Relaxed structures: BeHg3Se2Te2

In BeHg3Se2Te2, every Hg atom was replaced by Zn or Cd. Each began in the structure of BeHg3Se2Te2, and the atoms and the lattice relaxed within its symmetry.

BeHg3Se2Te2 (Pmm2), relaxed in r2SCAN (VASP):
{"group": "Pmm2", "cell": {"a": 4.267, "b": 4.321, "c": 12.588}, "sites": [["Be", "1a", 0, 0, 0.4837], ["Hg", "1a", 0, 0, 0.0169], ["Hg", "1d", 0.5, 0.5, 0.2714], ["Hg", "1d", 0.5, 0.5, 0.73], ["Se", "1b", 0, 0.5, 0.143], ["Se", "1c", 0.5, 0, 0.3987], ["Te", "1b", 0, 0.5, 0.5844], ["Te", "1c", 0.5, 0, 0.872]]}

BeHg3Se2Te2 (Pmm2), relaxed in PBEsol (GPAW):
{"group": "Pmm2", "cell": {"a": 4.239, "b": 4.291, "c": 12.447}, "sites": [["Be", "1a", 0, 0, 0.4839], ["Hg", "1a", 0, 0, 0.0165], ["Hg", "1d", 0.5, 0.5, 0.2716], ["Hg", "1d", 0.5, 0.5, 0.7299], ["Se", "1b", 0, 0.5, 0.1428], ["Se", "1c", 0.5, 0, 0.3993], ["Te", "1b", 0, 0.5, 0.5844], ["Te", "1c", 0.5, 0, 0.8716]]}

BeHg3Se2Te2 (Pmm2), relaxed in AM05 (VASP):
{"group": "Pmm2", "cell": {"a": 4.256, "b": 4.307, "c": 12.48}, "sites": [["Be", "1a", 0, 0, 0.4838], ["Hg", "1a", 0, 0, 0.0167], ["Hg", "1d", 0.5, 0.5, 0.2713], ["Hg", "1d", 0.5, 0.5, 0.7301], ["Se", "1b", 0, 0.5, 0.1428], ["Se", "1c", 0.5, 0, 0.3989], ["Te", "1b", 0, 0.5, 0.5846], ["Te", "1c", 0.5, 0, 0.8718]]}

BeHg3Se2Te2 (Pmm2), relaxed in SG4 (VASP):
{"group": "Pmm2", "cell": {"a": 4.228, "b": 4.287, "c": 12.444}, "sites": [["Be", "1a", 0, 0, 0.4835], ["Hg", "1a", 0, 0, 0.0172], ["Hg", "1d", 0.5, 0.5, 0.2724], ["Hg", "1d", 0.5, 0.5, 0.7295], ["Se", "1b", 0, 0.5, 0.1432], ["Se", "1c", 0.5, 0, 0.3997], ["Te", "1b", 0, 0.5, 0.5833], ["Te", "1c", 0.5, 0, 0.8714]]}

BeHg3Se2Te2 (Pmm2), relaxed in rSCAN (VASP):
{"group": "Pmm2", "cell": {"a": 4.27, "b": 4.322, "c": 12.594}, "sites": [["Be", "1a", 0, 0, 0.4836], ["Hg", "1a", 0, 0, 0.0171], ["Hg", "1d", 0.5, 0.5, 0.2714], ["Hg", "1d", 0.5, 0.5, 0.7298], ["Se", "1b", 0, 0.5, 0.1431], ["Se", "1c", 0.5, 0, 0.3988], ["Te", "1b", 0, 0.5, 0.5841], ["Te", "1c", 0.5, 0, 0.872]]}

BeZn3Se2Te2 (Pmm2), relaxed in AM05 (VASP):
{"group": "Pmm2", "cell": {"a": 4.06, "b": 4.074, "c": 11.522}, "sites": [["Be", "1a", 0, 0, 0.4812], ["Se", "1b", 0, 0.5, 0.1395], ["Se", "1c", 0.5, 0, 0.3816], ["Te", "1b", 0, 0.5, 0.5993], ["Te", "1c", 0.5, 0, 0.8789], ["Zn", "1a", 0, 0, 0.0192], ["Zn", "1d", 0.5, 0.5, 0.2604], ["Zn", "1d", 0.5, 0.5, 0.7399]]}

BeZn3Se2Te2 (Pmm2), relaxed in SG4 (VASP):
{"group": "Pmm2", "cell": {"a": 4.042, "b": 4.059, "c": 11.477}, "sites": [["Be", "1a", 0, 0, 0.4808], ["Se", "1b", 0, 0.5, 0.1399], ["Se", "1c", 0.5, 0, 0.382], ["Te", "1b", 0, 0.5, 0.5985], ["Te", "1c", 0.5, 0, 0.8788], ["Zn", "1a", 0, 0, 0.0196], ["Zn", "1d", 0.5, 0.5, 0.2609], ["Zn", "1d", 0.5, 0.5, 0.7395]]}

BeCd3Se2Te2 (Pmm2), relaxed in AM05 (VASP):
{"group": "Pmm2", "cell": {"a": 4.245, "b": 4.285, "c": 12.4}, "sites": [["Be", "1a", 0, 0, 0.4831], ["Cd", "1a", 0, 0, 0.0181], ["Cd", "1d", 0.5, 0.5, 0.2698], ["Cd", "1d", 0.5, 0.5, 0.7312], ["Se", "1b", 0, 0.5, 0.1429], ["Se", "1c", 0.5, 0, 0.3959], ["Te", "1b", 0, 0.5, 0.5855], ["Te", "1c", 0.5, 0, 0.8734]]}

BeCd3Se2Te2 (Pmm2), relaxed in SG4 (VASP):
{"group": "Pmm2", "cell": {"a": 4.217, "b": 4.267, "c": 12.373}, "sites": [["Be", "1a", 0, 0, 0.4827], ["Cd", "1a", 0, 0, 0.0185], ["Cd", "1d", 0.5, 0.5, 0.2708], ["Cd", "1d", 0.5, 0.5, 0.7306], ["Se", "1b", 0, 0.5, 0.1433], ["Se", "1c", 0.5, 0, 0.3968], ["Te", "1b", 0, 0.5, 0.5843], ["Te", "1c", 0.5, 0, 0.873]]}

BeCd3Se2Te2 (Pmm2), relaxed in rSCAN (VASP):
{"group": "Pmm2", "cell": {"a": 4.266, "b": 4.306, "c": 12.489}, "sites": [["Be", "1a", 0, 0, 0.4828], ["Cd", "1a", 0, 0, 0.0186], ["Cd", "1d", 0.5, 0.5, 0.2698], ["Cd", "1d", 0.5, 0.5, 0.7312], ["Se", "1b", 0, 0.5, 0.1432], ["Se", "1c", 0.5, 0, 0.3954], ["Te", "1b", 0, 0.5, 0.5853], ["Te", "1c", 0.5, 0, 0.8737]]}

BeCd3Se2Te2 (Pmm2), held on the lattice of BeHg3Se2Te2, relaxed in r2SCAN (VASP):
{"group": "Pmm2", "cell": {"a": 4.267, "b": 4.321, "c": 12.589}, "sites": [["Be", "1a", 0, 0, 0.4831], ["Cd", "1a", 0, 0, 0.0185], ["Cd", "1d", 0.5, 0.5, 0.2698], ["Cd", "1d", 0.5, 0.5, 0.7315], ["Se", "1b", 0, 0.5, 0.1429], ["Se", "1c", 0.5, 0, 0.3951], ["Te", "1b", 0, 0.5, 0.5856], ["Te", "1c", 0.5, 0, 0.8735]]}

BeCd3Se2Te2 (Pmm2), held on the lattice of BeHg3Se2Te2, relaxed in PBEsol (GPAW):
{"group": "Pmm2", "cell": {"a": 4.239, "b": 4.291, "c": 12.447}, "sites": [["Be", "1a", 0, 0, 0.4834], ["Cd", "1a", 0, 0, 0.018], ["Cd", "1d", 0.5, 0.5, 0.2694], ["Cd", "1d", 0.5, 0.5, 0.7319], ["Se", "1b", 0, 0.5, 0.1424], ["Se", "1c", 0.5, 0, 0.395], ["Te", "1b", 0, 0.5, 0.5865], ["Te", "1c", 0.5, 0, 0.8734]]}

BeCd3Se2Te2 (Pmm2), held on the lattice of BeHg3Se2Te2, relaxed in AM05 (VASP):
{"group": "Pmm2", "cell": {"a": 4.256, "b": 4.307, "c": 12.48}, "sites": [["Be", "1a", 0, 0, 0.4833], ["Cd", "1a", 0, 0, 0.0181], ["Cd", "1d", 0.5, 0.5, 0.2697], ["Cd", "1d", 0.5, 0.5, 0.7315], ["Se", "1b", 0, 0.5, 0.1427], ["Se", "1c", 0.5, 0, 0.3956], ["Te", "1b", 0, 0.5, 0.5858], ["Te", "1c", 0.5, 0, 0.8733]]}

BeCd3Se2Te2 (Pmm2), held on the lattice of BeHg3Se2Te2, relaxed in SG4 (VASP):
{"group": "Pmm2", "cell": {"a": 4.228, "b": 4.287, "c": 12.444}, "sites": [["Be", "1a", 0, 0, 0.4829], ["Cd", "1a", 0, 0, 0.0185], ["Cd", "1d", 0.5, 0.5, 0.2707], ["Cd", "1d", 0.5, 0.5, 0.7309], ["Se", "1b", 0, 0.5, 0.1431], ["Se", "1c", 0.5, 0, 0.3964], ["Te", "1b", 0, 0.5, 0.5845], ["Te", "1c", 0.5, 0, 0.8729]]}
